Relaxed structures: La

One point defect at a time was put into pure La: La vacancy; O interstitial. The perfect cell has 36 atoms. Its lattice was held, and the atoms relaxed.

A neutral La vacancy in La (Fm-3m), 36-atom cell, relaxed in r2SCAN (doubtful: the cell, or its vacuum, may be too small for this result):
{"group": "I4/mmm", "cell": {"a": 15.826, "c": 10.551}, "sites": [["La", "2b", 0, 0, 0.5], ["La", "4d", 0, 0.5, 0.25], ["La", "8h", 0.1637, 0.1637, 0.5], ["La", "8h", 0.1722, 0.1722, 0], ["La", "8i", 0, 0.3279, 0], ["La", "8j", 0, 0.3336, 0.5], ["La", "16k", 0.1673, 0.3327, 0.25], ["La", "16n", 0, 0.1696, 0.2489]]}

A neutral La vacancy in La (Fm-3m), 36-atom cell, relaxed in PBEsol:
{"group": "I4/mmm", "cell": {"a": 15.388, "c": 10.259}, "sites": [["La", "2b", 0, 0, 0.5], ["La", "4d", 0, 0.5, 0.25], ["La", "8h", 0.1665, 0.1665, 0.5], ["La", "8h", 0.1674, 0.1674, 0], ["La", "8i", 0, 0.3302, 0], ["La", "8j", 0, 0.3325, 0.5], ["La", "16k", 0.1675, 0.3325, 0.25], ["La", "16n", 0, 0.1687, 0.2486]]}

A neutral O interstitial in La (Fm-3m), 36-atom cell, relaxed in r2SCAN:
{"group": "I4/mmm", "cell": {"a": 15.826, "c": 10.551}, "sites": [["La", "4c", 0, 0.5, 0], ["La", "4e", 0, 0, 0.2587], ["La", "8i", 0, 0.1674, 0], ["La", "8j", 0, 0.1598, 0.5], ["La", "16l", 0.1656, 0.3322, 0], ["La", "16m", 0.1691, 0.1691, 0.2474], ["La", "16n", 0, 0.3362, 0.246], ["O", "2b", 0, 0, 0.5]]}

A neutral O interstitial in La (Fm-3m), 36-atom cell, relaxed in PBEsol:
{"group": "I4/mmm", "cell": {"a": 15.388, "c": 10.259}, "sites": [["La", "4c", 0, 0.5, 0], ["La", "4e", 0, 0, 0.2555], ["La", "8i", 0, 0.1682, 0], ["La", "8j", 0, 0.1618, 0.5], ["La", "16l", 0.1657, 0.3327, 0], ["La", "16m", 0.1683, 0.1683, 0.2481], ["La", "16n", 0, 0.335, 0.2478], ["O", "2b", 0, 0, 0.5]]}
